Relaxed structures: BaMg5Pt2

Films of BaMg5Pt2 were cut with (010) or (100) faces. Each has the bulk's composition, and bare surfaces. Indices refer to the conventional cell of the ordered crystal (Immm). The in-plane lattice was held at the bulk's, and all atoms relaxed.

BaMg5Pt2 (Immm), relaxed in PBEsol:
{"group": "Immm", "cell": {"a": 4.324, "b": 8.152, "c": 10.452}, "sites": [["Ba", "2a", 0, 0, 0], ["Mg", "2d", 0, 0.5, 0], ["Mg", "8l", 0, 0.1831, 0.3309], ["Pt", "4j", 0, 0.5, 0.2479]]}

The (010) surface of BaMg5Pt2 (Immm), 12.2 Å film, relaxed in r2SCAN:
24
Lattice="10.605 0 0 0 4.367 0 0 0 24.1331" pbc="T T F"
Mg 1.862 2.184 6.608
Mg 8.743 2.184 6.608
Ba 5.302 2.184 7.883
Mg 0 0 7.969
Pt 2.567 0 8.048
Pt 8.038 0 8.048
Mg 1.818 2.184 9.517
Mg 8.787 2.184 9.517
Mg 3.526 0 10.567
Mg 7.079 0 10.567
Ba 0 0 12.067
Pt 2.727 2.184 12.067
Mg 5.302 2.184 12.067
Pt 7.878 2.184 12.067
Mg 3.526 0 13.566
Mg 7.079 0 13.566
Mg 1.818 2.184 14.616
Mg 8.787 2.184 14.616
Pt 2.567 0 16.085
Pt 8.038 0 16.085
Mg 0 0 16.164
Ba 5.302 2.184 16.25
Mg 1.862 2.184 17.525
Mg 8.743 2.184 17.525

The (010) surface of BaMg5Pt2 (Immm), 12.2 Å film, relaxed in PBEsol:
24
Lattice="10.4523 0 0 0 4.3243 0 0 0 24.1331" pbc="T T F"
Mg 1.871 2.162 6.582
Mg 8.581 2.162 6.582
Mg 0 0 7.94
Ba 5.226 2.162 7.935
Pt 2.574 0 8.037
Pt 7.878 0 8.037
Mg 1.761 2.162 9.509
Mg 8.691 2.162 9.509
Mg 3.484 0 10.563
Mg 6.968 0 10.563
Ba 0 0 12.067
Pt 2.645 2.162 12.067
Mg 5.226 2.162 12.067
Pt 7.808 2.162 12.067
Mg 3.484 0 13.57
Mg 6.968 0 13.57
Mg 1.761 2.162 14.624
Mg 8.691 2.162 14.624
Pt 2.574 0 16.096
Pt 7.878 0 16.096
Mg 0 0 16.193
Ba 5.226 2.162 16.198
Mg 1.871 2.162 17.551
Mg 8.581 2.162 17.551

The (100) surface of BaMg5Pt2 (Immm), 10.8 Å film, relaxed in r2SCAN:
40
Lattice="8.1474 0 0 0 10.605 0 0 0 21.6604" pbc="T T F"
Mg 2.455 1.753 6.544
Mg 5.692 1.753 6.544
Mg 0 5.302 6.473
Ba 4.074 5.302 6.524
Mg 2.455 8.852 6.544
Mg 5.692 8.852 6.544
Pt 0 2.727 6.711
Pt 0 7.878 6.711
Pt 4.074 2.608 8.532
Pt 4.074 7.997 8.532
Ba 0 0 8.662
Mg 4.074 0 8.686
Mg 1.503 3.549 8.696
Mg 6.645 3.549 8.696
Mg 1.503 7.056 8.696
Mg 6.645 7.056 8.696
Mg 2.598 1.827 10.83
Mg 5.549 1.827 10.83
Pt 0 2.723 10.83
Mg 0 5.302 10.83
Ba 4.074 5.302 10.83
Pt 0 7.882 10.83
Mg 2.598 8.778 10.83
Mg 5.549 8.778 10.83
Ba 0 0 12.998
Mg 4.074 0 12.975
Mg 1.503 3.549 12.964
Mg 6.645 3.549 12.964
Mg 1.503 7.056 12.964
Mg 6.645 7.056 12.964
Pt 4.074 2.608 13.128
Pt 4.074 7.997 13.128
Pt 0 2.727 14.949
Pt 0 7.878 14.949
Mg 2.455 1.753 15.116
Mg 5.692 1.753 15.116
Ba 4.074 5.302 15.137
Mg 2.455 8.852 15.116
Mg 5.692 8.852 15.116
Mg 0 5.302 15.187

The (100) surface of BaMg5Pt2 (Immm), 10.8 Å film, relaxed in PBEsol:
40
Lattice="8.152 0 0 0 10.4523 0 0 0 21.6604" pbc="T T F"
Mg 0 5.226 6.464
Mg 2.457 1.714 6.564
Mg 5.695 1.714 6.564
Ba 4.076 5.226 6.604
Mg 2.457 8.738 6.564
Mg 5.695 8.738 6.564
Pt 0 2.653 6.75
Pt 0 7.8 6.75
Pt 4.076 2.609 8.554
Pt 4.076 7.843 8.554
Ba 0 0 8.677
Mg 4.076 0 8.693
Mg 1.507 3.514 8.716
Mg 6.645 3.514 8.716
Mg 1.507 6.938 8.716
Mg 6.645 6.938 8.716
Mg 2.597 1.782 10.83
Mg 5.555 1.782 10.83
Pt 0 2.645 10.83
Mg 0 5.226 10.83
Ba 4.076 5.226 10.83
Pt 0 7.808 10.83
Mg 2.597 8.671 10.83
Mg 5.555 8.671 10.83
Mg 1.507 3.514 12.945
Mg 6.645 3.514 12.945
Mg 1.507 6.938 12.945
Mg 6.645 6.938 12.945
Ba 0 0 12.984
Mg 4.076 0 12.968
Pt 4.076 2.609 13.106
Pt 4.076 7.843 13.106
Pt 0 2.653 14.91
Pt 0 7.8 14.91
Mg 2.457 1.714 15.097
Mg 5.695 1.714 15.097
Ba 4.076 5.226 15.056
Mg 2.457 8.738 15.097
Mg 5.695 8.738 15.097
Mg 0 5.226 15.196
